Crystal record: WMoSeTe3 (P-6m2)

The starting structure is a calculated one from the Alexandria database (agm005241488).

r2SCAN+rVV10: meta-GGA DFT (VASP), gave the structure
HSE06: hybrid DFT (VASP), at the r2SCAN+rVV10 geometry
rev-vdW-DF2: plane-wave DFT (VASP), relaxed for itself
TASK: meta-GGA DFT (VASP), at the r2SCAN+rVV10 geometry

Computing times, on virtual CPUs of a shared Intel Xeon server
Method | k-points | One run
r2SCAN+rVV10 (VASP) | 10×10×1 | 5 min on 2 CPUs
rev-vdW-DF2 (VASP) | 10×10×1 | 73 s on 12 CPUs
TASK (VASP) | 10×10×1 | 4.6 min on 1 CPU
revTPSS (VASP) | 10×10×1 | 41 min on 1 CPU
HSE06 (VASP) | 6×6×1 | 10 min on 16 CPUs
One run is the wall time to compute the 12-atom cell from scratch, at fixed geometry with those k-points, plus any analysis of its bands, orbitals and charges, which differs between methods.

Spin-orbit coupling is left out of the properties listed below, though the crystal holds Te and W. TASK is a meta-GGA for band gaps, whose exchange depends strongly on the kinetic energy density, with LDA correlation.

Property | r2SCAN+rVV10 | HSE06 | rev-vdW-DF2 | TASK
Band gap (eV) | 0.42 | 0.68 | 0.47 | 0.29
Formation energy (eV/atom) | −0.297 | n/a | −0.256 | n/a
Volume per atom (Å³) | 24.43 | n/a | 24.11 | n/a
Harmonic-mean electron mass (m_e) | 0.428 | n/a | 0.457 | n/a
Harmonic-mean hole mass (m_e) | 0.68 | n/a | 0.73 | n/a

In r2SCAN+rVV10 the gap is direct; the valence edge is mainly W d and Mo d; the conduction edge is mainly W d.

The crystal is hexagonal (P-6m2). Its primitive cell in fractional coordinates:
a, b, c = 3.479, 3.479, 27.967 Å; α, β, γ = 90°, 90°, 120°
Se 0.3333 0.6667 0.0576
Se 0.3333 0.6667 0.9424
Mo 0.3333 0.6667 0.2433
Mo 0.3333 0.6667 0.7567
Te 0 0 0.1782
Te 0 0 0.8218
Te 0 0 0.3085
Te 0 0 0.6915
Te 0.3333 0.6667 0.4347
Te 0.3333 0.6667 0.5653
W 0 0 0
W 0 0 0.5